Relaxed structures: ZnGeP2

In ZnGeP2, one Ge atom in 8 was replaced by B or Nb. All runs used one cell of 32 atoms, in which the atoms and the lattice relaxed.

B substituting for Ge in ZnGeP2 (I-42d), 1 in 8, relaxed in r2SCAN:
{"group": "I-4", "cell": {"a": 7.614, "c": 21.235}, "sites": [["B", "2d", 0, 0.5, 0.75], ["Ge", "2a", 0, 0, 0], ["Ge", "2b", 0, 0, 0.5], ["Ge", "2c", 0, 0.5, 0.25], ["Ge", "8g", 0.2414, 0.7433, 0.8716], ["P", "8g", 0.0001, 0.2516, 0.5618], ["P", "8g", 0.0007, 0.7213, 0.804], ["P", "8g", 0.0011, 0.7503, 0.3125], ["P", "8g", 0.0033, 0.2433, 0.0661], ["Zn", "4e", 0, 0, 0.2475], ["Zn", "4f", 0, 0.5, 0.0043], ["Zn", "8g", 0.2411, 0.2531, 0.8719]]}

B substituting for Ge in ZnGeP2 (I-42d), 1 in 8, relaxed in PBEsol:
{"group": "I-4", "cell": {"a": 7.579, "c": 21.184}, "sites": [["B", "2d", 0, 0.5, 0.75], ["Ge", "2a", 0, 0, 0], ["Ge", "2b", 0, 0, 0.5], ["Ge", "2c", 0, 0.5, 0.25], ["Ge", "8g", 0.2411, 0.7429, 0.8715], ["P", "8g", 0.0002, 0.2789, 0.8035], ["P", "8g", 0.0004, 0.2482, 0.3126], ["P", "8g", 0.0012, 0.7468, 0.5617], ["P", "8g", 0.0022, 0.2441, 0.0664], ["Zn", "4e", 0, 0, 0.2473], ["Zn", "4f", 0, 0.5, 0.0047], ["Zn", "8g", 0.2403, 0.2533, 0.8718]]}

B substituting for Ge in ZnGeP2 (I-42d), 1 in 8, relaxed in r2SCAN+rVV10:
{"group": "I-4", "cell": {"a": 7.59, "c": 21.172}, "sites": [["B", "2d", 0, 0.5, 0.75], ["Ge", "2a", 0, 0, 0], ["Ge", "2b", 0, 0, 0.5], ["Ge", "2c", 0, 0.5, 0.25], ["Ge", "8g", 0.2413, 0.7432, 0.8716], ["P", "8g", 0.0002, 0.748, 0.5617], ["P", "8g", 0.0005, 0.7214, 0.804], ["P", "8g", 0.0008, 0.7506, 0.3125], ["P", "8g", 0.0032, 0.2434, 0.0662], ["Zn", "4e", 0, 0, 0.2473], ["Zn", "4f", 0, 0.5, 0.0044], ["Zn", "8g", 0.241, 0.2531, 0.8719]]}

Nb substituting for Ge in ZnGeP2 (I-42d), 1 in 8, spin-polarized, relaxed in r2SCAN:
{"group": "I-4", "cell": {"a": 7.71, "c": 21.671}, "sites": [["Ge", "2a", 0, 0, 0], ["Ge", "2b", 0, 0, 0.5], ["Ge", "2c", 0, 0.5, 0.25], ["Ge", "8g", 0.2434, 0.2556, 0.1233], ["Nb", "2d", 0, 0.5, 0.75], ["P", "8g", 0.0001, 0.2531, 0.3124], ["P", "8g", 0.0011, 0.7477, 0.0599], ["P", "8g", 0.0038, 0.245, 0.5635], ["P", "8g", 0.0076, 0.7524, 0.8159], ["Zn", "4e", 0, 0, 0.2503], ["Zn", "4f", 0, 0.5, 0.5037], ["Zn", "8g", 0.248, 0.7494, 0.124]]}

Nb substituting for Ge in ZnGeP2 (I-42d), 1 in 8, spin-polarized, relaxed in PBEsol:
{"group": "I-4", "cell": {"a": 7.675, "c": 21.597}, "sites": [["Ge", "2a", 0, 0, 0], ["Ge", "2b", 0, 0, 0.5], ["Ge", "2c", 0, 0.5, 0.25], ["Ge", "8g", 0.2433, 0.2556, 0.1233], ["Nb", "2d", 0, 0.5, 0.75], ["P", "8g", 0.0014, 0.2518, 0.3124], ["P", "8g", 0.0024, 0.2463, 0.5636], ["P", "8g", 0.0029, 0.7465, 0.06], ["P", "8g", 0.0066, 0.7523, 0.8152], ["Zn", "4e", 0, 0, 0.2504], ["Zn", "4f", 0, 0.5, 0.5038], ["Zn", "8g", 0.2483, 0.7497, 0.1243]]}

Nb substituting for Ge in ZnGeP2 (I-42d), 1 in 8, spin-polarized, relaxed in r2SCAN+rVV10:
{"group": "I-4", "cell": {"a": 7.684, "c": 21.609}, "sites": [["Ge", "2a", 0, 0, 0], ["Ge", "2b", 0, 0, 0.5], ["Ge", "2c", 0, 0.5, 0.25], ["Ge", "8g", 0.2431, 0.2559, 0.1232], ["Nb", "2d", 0, 0.5, 0.75], ["P", "8g", 0.0004, 0.2529, 0.3124], ["P", "8g", 0.0015, 0.7473, 0.0598], ["P", "8g", 0.0036, 0.2451, 0.5636], ["P", "8g", 0.0076, 0.7528, 0.8159], ["Zn", "4e", 0, 0, 0.2504], ["Zn", "4f", 0, 0.5, 0.5039], ["Zn", "8g", 0.248, 0.7494, 0.1241]]}

Nb substituting for Ge in ZnGeP2 (I-42d), 1 in 8, spin-polarized, relaxed in HSE06:
{"group": "I-4", "cell": {"a": 7.743, "c": 21.72}, "sites": [["Ge", "2a", 0, 0, 0], ["Ge", "2b", 0, 0, 0.5], ["Ge", "2c", 0, 0.5, 0.25], ["Ge", "8g", 0.2437, 0.2558, 0.1232], ["Nb", "2d", 0, 0.5, 0.75], ["P", "8g", 0.0005, 0.2508, 0.0599], ["P", "8g", 0.0015, 0.7454, 0.3125], ["P", "8g", 0.0051, 0.2434, 0.5635], ["P", "8g", 0.0097, 0.7505, 0.8159], ["Zn", "4e", 0, 0, 0.2505], ["Zn", "4f", 0, 0.5, 0.5037], ["Zn", "8g", 0.2479, 0.7495, 0.1242]]}
